Relaxed structures: Sr3Sn2O7

The amount of Si in Sr3Sn2O7 was varied, by putting it in place of one Sn atom in cells of 48 and 24 atoms. In each cell the atoms and the lattice relaxed.

Sr3Sn2O7 (Cmcm), relaxed in HSE06:
{"group": "Cmcm", "cell": {"a": 20.48, "b": 5.792, "c": 5.719}, "sites": [["O", "4c", 0, 0.3181, 0.25], ["O", "8e", 0.084, 0, 0], ["O", "8e", 0.1109, 0.5, 0], ["O", "8g", 0.1968, 0.1939, 0.25], ["Sn", "8g", 0.0986, 0.2513, 0.25], ["Sr", "4c", 0, 0.246, 0.75], ["Sr", "8g", 0.1869, 0.2379, 0.75]]}

Si substituting for Sn in Sr3Sn2O7 (Cmcm), 12.5% Si, relaxed in HSE06:
48
Lattice="0 5.7184 5.6639 0 -5.7184 5.6639 10.1856 -2.8592 0" pbc="T T T"
Sr 6.339 -1.482 1.416
Sn 2.001 -1.429 1.416
O 3.986 -1.055 1.416
O 2.297 -2.869 2.842
O 8.485 -2.863 2.842
O 1.666 0.008 2.849
O 8.08 0.002 2.818
O 0.02 -3.949 4.125
O 6.156 -1.706 4.225
O 4.002 1.176 4.153
Sn 2.006 1.44 4.24
Sr 6.383 1.496 4.236
O 4.002 -4.542 4.343
Sn 2.006 -4.278 4.256
Sr 6.383 -4.222 4.26
Sr 0.057 -1.418 4.326
Sr 3.753 -1.371 4.315
Sn 8.18 -1.426 4.254
O 0.02 1.769 4.371
O 1.666 -5.71 5.646
O 8.08 -5.716 5.677
O 8.447 -2.864 5.664
O 7.873 -0.007 5.663
O 2.297 2.85 5.654
O 8.485 2.855 5.654
O 2.072 -2.757 5.764
O 1.869 -0.108 5.76
Sr 3.782 -4.256 7.08
Sn 8.227 -4.28 7.08
Sr 0.03 -4.199 7.08
O 6.195 -4.017 7.08
O 0.169 -1.611 7.08
Si 1.998 -1.46 7.08
Sr 6.328 -1.492 7.08
O 3.792 -1.314 7.08
Sr 0.071 1.309 7.08
Sr 3.749 1.272 7.08
Sn 8.194 1.417 7.08
O 6.15 1.722 7.08
O 0.01 3.841 7.08
O 2.072 -2.757 8.396
O 1.869 -0.108 8.399
O 8.447 -2.864 8.495
O 7.873 -0.007 8.497
Sr 0.057 -1.418 9.834
Sr 3.753 -1.371 9.845
O 6.156 -1.706 9.934
Sn 8.18 -1.426 9.905

Si substituting for Sn in Sr3Sn2O7 (Cmcm), 12.5% Si, relaxed in PBEsol:
48
Lattice="0.0003 5.7359 5.6589 -0.0003 -5.7359 5.6589 10.1438 -2.8673 0" pbc="T T T"
Sr 6.313 -1.494 1.415
Sn 2.001 -1.434 1.415
O 3.987 -1.022 1.415
O 2.337 -2.879 2.837
O 8.484 -2.871 2.838
O 1.624 0.007 2.844
O 7.993 -0.002 2.816
O 0.016 -3.908 4.115
O 4.004 1.146 4.141
O 6.111 -1.747 4.228
Sn 2.003 1.447 4.233
Sr 6.355 1.507 4.229
O 4.003 -4.59 4.348
Sn 2.003 -4.289 4.255
Sr 6.354 -4.229 4.26
Sr 0.059 -1.413 4.325
Sr 3.741 -1.368 4.313
Sn 8.138 -1.431 4.254
O 0.016 1.828 4.373
O 1.623 -5.729 5.644
O 7.993 -5.738 5.673
O 8.457 -2.875 5.657
O 7.792 -0.008 5.659
O 2.338 2.857 5.651
O 8.484 2.865 5.651
O 2.096 -2.761 5.758
O 1.845 -0.111 5.754
Sr 3.77 -4.271 7.074
Sn 8.185 -4.293 7.074
Sr 0.025 -4.219 7.074
O 6.152 -3.986 7.074
O 0.166 -1.662 7.074
Si 1.996 -1.467 7.074
Sr 6.285 -1.495 7.074
O 3.795 -1.292 7.074
Sr 0.074 1.302 7.074
Sr 3.739 1.268 7.074
Sn 8.155 1.42 7.074
O 6.108 1.758 7.074
O 0.013 3.804 7.074
O 2.096 -2.761 8.389
O 1.845 -0.111 8.394
O 8.457 -2.875 8.49
O 7.792 -0.008 8.488
Sr 0.059 -1.413 9.822
Sr 3.741 -1.368 9.834
O 6.111 -1.747 9.919
Sn 8.138 -1.431 9.894

Si substituting for Sn in Sr3Sn2O7 (Cmcm), 25% Si, relaxed in HSE06:
24
Lattice="0 0 5.5974 0.0001 -5.6349 0 10.1455 2.8173 0" pbc="T T T"
O 7.992 -0.009 0.014
O 2.096 -2.732 0.085
O 1.829 -0.088 0.08
Sr 3.712 -4.274 1.399
Sr 0.089 -4.231 1.399
O 0.186 -1.632 1.399
Si 1.987 -1.432 1.399
Sr 6.256 -1.448 1.399
O 3.755 -1.254 1.399
Sn 8.213 1.41 1.399
O 6.145 1.648 1.399
O 2.096 -2.732 2.713
O 1.829 -0.088 2.719
O 8.423 -2.827 2.807
O 7.992 -0.009 2.785
O 3.983 -4.396 4.198
Sn 1.996 -4.219 4.198
O 0.03 -3.954 4.198
O 6.113 -1.633 4.198
Sr 0.106 -1.404 4.198
Sr 3.693 -1.369 4.198
Sn 8.146 -1.412 4.198
Sr 6.364 1.463 4.198
O 8.423 -2.827 5.589

Si substituting for Sn in Sr3Sn2O7 (Cmcm), 25% Si, relaxed in PBEsol:
24
Lattice="0 0 5.5934 -0.0004 -5.6518 0 10.1104 2.8265 0" pbc="T T T"
O 7.898 -0.012 0.018
O 2.131 -2.736 0.086
O 1.797 -0.091 0.082
Sr 3.705 -4.294 1.398
Sr 0.087 -4.249 1.398
O 0.185 -1.693 1.398
Sr 6.218 -1.453 1.398
Si 1.987 -1.44 1.398
O 3.759 -1.223 1.398
Sn 8.18 1.415 1.398
O 6.11 1.701 1.398
O 2.131 -2.736 2.711
O 1.797 -0.091 2.715
O 8.451 -2.837 2.809
O 7.898 -0.012 2.779
O 3.987 -4.447 4.195
Sn 1.993 -4.23 4.195
O 0.024 -3.901 4.195
O 6.072 -1.683 4.195
Sr 0.11 -1.399 4.195
Sr 3.683 -1.363 4.195
Sn 8.107 -1.417 4.195
Sr 6.339 1.475 4.195
O 8.451 -2.837 5.582

Si substituting for Sn in Sr3Sn2O7 (Cmcm), 25% Si, relaxed in r2SCAN:
24
Lattice="0 0 5.6039 -0.0002 -5.638 0 10.1746 2.8194 0" pbc="T T T"
O 8.031 -0.008 0.014
O 2.09 -2.732 0.086
O 1.842 -0.089 0.082
Sr 3.724 -4.269 1.401
Sr 0.085 -4.232 1.401
O 0.184 -1.619 1.401
Si 1.991 -1.432 1.401
Sr 6.275 -1.443 1.401
O 3.769 -1.27 1.401
Sn 8.239 1.412 1.401
O 6.16 1.632 1.401
O 2.09 -2.732 2.715
O 1.842 -0.089 2.72
O 8.436 -2.828 2.81
O 8.031 -0.008 2.788
O 3.998 -4.382 4.203
Sn 2.001 -4.223 4.203
O 0.029 -3.972 4.203
O 6.128 -1.616 4.203
Sr 0.101 -1.406 4.203
Sr 3.705 -1.376 4.203
Sn 8.17 -1.412 4.203
Sr 6.385 1.459 4.203
O 8.436 -2.828 5.596
